Relaxed structures: ZrTi2PdSi4

A uniaxial stress strained ZrTi2PdSi4 along [010]. Positive strain is tensile. Indices refer to the conventional cell of the ordered crystal (Pm). The atoms and the rest of the lattice relaxed, so that the only stress is the imposed one.

ZrTi2PdSi4 (Pm), -3% uniaxial strain along [010], relaxed in PBEsol (VASP):
{"group": "Pm", "cell": {"a": 4.978, "b": 3.56, "c": 6.936, "beta": 90.01}, "sites": [["Pd", "1a", 0.8737, 0, 0.8641], ["Si", "1a", 0.139, 0, 0.4332], ["Si", "1a", 0.3511, 0, 0.9573], ["Si", "1b", 0.6527, 0.5, 0.0465], ["Si", "1b", 0.8613, 0.5, 0.5425], ["Ti", "1a", 0.6156, 0, 0.3094], ["Ti", "1b", 0.1382, 0.5, 0.1761], ["Zr", "1b", 0.3684, 0.5, 0.671]]}

ZrTi2PdSi4 (Pm), -1.5% uniaxial strain along [010], relaxed in PBEsol (VASP):
{"group": "Pm", "cell": {"a": 4.962, "b": 3.615, "c": 6.87, "beta": 90.36}, "sites": [["Pd", "1a", 0.8741, 0, 0.1366], ["Si", "1a", 0.1389, 0, 0.5657], ["Si", "1a", 0.3527, 0, 0.0417], ["Si", "1b", 0.6532, 0.5, 0.9547], ["Si", "1b", 0.8603, 0.5, 0.4593], ["Ti", "1a", 0.6168, 0, 0.6916], ["Ti", "1b", 0.138, 0.5, 0.8227], ["Zr", "1b", 0.3659, 0.5, 0.3278]]}

ZrTi2PdSi4 (Pm), +1.5% uniaxial strain along [010], relaxed in PBEsol (VASP):
{"group": "Pm", "cell": {"a": 4.943, "b": 3.725, "c": 6.727, "beta": 90.98}, "sites": [["Pd", "1a", 0.874, 0, 0.1409], ["Si", "1a", 0.1373, 0, 0.5639], ["Si", "1a", 0.3555, 0, 0.0399], ["Si", "1b", 0.6552, 0.5, 0.9561], ["Si", "1b", 0.8587, 0.5, 0.4602], ["Ti", "1a", 0.6188, 0, 0.691], ["Ti", "1b", 0.1389, 0.5, 0.8219], ["Zr", "1b", 0.3617, 0.5, 0.326]]}

ZrTi2PdSi4 (Pm), +3% uniaxial strain along [010], relaxed in PBEsol (VASP):
{"group": "Pm", "cell": {"a": 4.942, "b": 3.78, "c": 6.646, "beta": 91.24}, "sites": [["Pd", "1a", 0.8733, 0, 0.1448], ["Si", "1a", 0.136, 0, 0.5632], ["Si", "1a", 0.3564, 0, 0.0393], ["Si", "1b", 0.6566, 0.5, 0.9562], ["Si", "1b", 0.8581, 0.5, 0.4597], ["Ti", "1a", 0.6196, 0, 0.6892], ["Ti", "1b", 0.1399, 0.5, 0.8222], ["Zr", "1b", 0.36, 0.5, 0.3255]]}

ZrTi2PdSi4 (Pm), +3% uniaxial strain along [010], other dimensions held, relaxed in PBEsol (VASP):
{"group": "Pm", "cell": {"a": 4.95, "b": 3.78, "c": 6.801, "beta": 90.69}, "sites": [["Pd", "1a", 0.8731, 0, 0.1314], ["Si", "1a", 0.1381, 0, 0.5648], ["Si", "1a", 0.3554, 0, 0.0404], ["Si", "1b", 0.6542, 0.5, 0.9567], ["Si", "1b", 0.8594, 0.5, 0.4642], ["Ti", "1a", 0.619, 0, 0.6942], ["Ti", "1b", 0.1393, 0.5, 0.8224], ["Zr", "1b", 0.3614, 0.5, 0.3259]]}
